Ti4PtSe10 (P-3m1)

Ti4PtSe10 was modelled from Ti4SnSe10 (P-3m1; itself made from HfTi4Se10 by substitution) by replacing Sn by Pt.

We optimised the atoms and lattice with plane-wave r2SCAN+D3(BJ) in VASP, keeping the symmetry. For comparison we relaxed it with rev-vdW-DF2 (VASP).

Computing times, on virtual CPUs of a shared Intel Xeon server
Method | k-points | One run
r2SCAN+D3(BJ) (VASP) | 10×10×1 | not given
r2SCAN+D3(BJ) (GPAW) | 10×10×1 | 3.7 min on 8 CPUs
rev-vdW-DF2 (VASP) | 10×10×1 | not given
MGGAC (VASP) | 10×10×1 | not given
HSE06+D3(BJ) (VASP) | 10×10×1 | not given
One run is the wall time to compute the 15-atom cell from scratch, at fixed geometry with those k-points, plus any analysis of its bands, orbitals and charges, which differs between methods. HSE06+D3(BJ) (VASP) takes its exact exchange from every second k-point along each axis.

The density of states is a broadened average over interpolated bands, and can be 20% or more from the value at the Fermi level itself.

The crystal is trigonal (P-3m1). Its primitive cell in extended XYZ format, in Å:
15
Lattice="3.5811 0 0 -1.7905 3.1013 0 0 0 29.5569" pbc="T T T"
Ti 0 0 8.972
Ti 0 0 2.992
Ti 0 0 26.565
Ti 0 0 20.585
Se 1.791 1.034 7.468
Se 1.791 1.034 1.488
Se 1.791 1.034 25.061
Se 1.791 1.034 19.081
Se 1.791 1.034 13.4
Se 0 2.068 4.496
Se 0 2.068 28.069
Se 0 2.068 22.089
Se 0 2.068 16.157
Se 0 2.068 10.476
Pt 0 0 14.778

Property | r2SCAN+D3(BJ) | rev-vdW-DF2
Formation energy (eV/atom) | −1.126 | −0.985
Volume per atom (Å³) | 21.88 | 21.62
Density of states within 0.4 eV of E_F (states/eV per atom) | 0.29 | 0.39

It has no band gap in r2SCAN+D3(BJ), and the states at the Fermi level are mainly Ti d and Se p. The tight-binding model GFN1-xTB disagrees on the density of states within 0.4 eV of E_F, giving 1.57 states/eV per atom.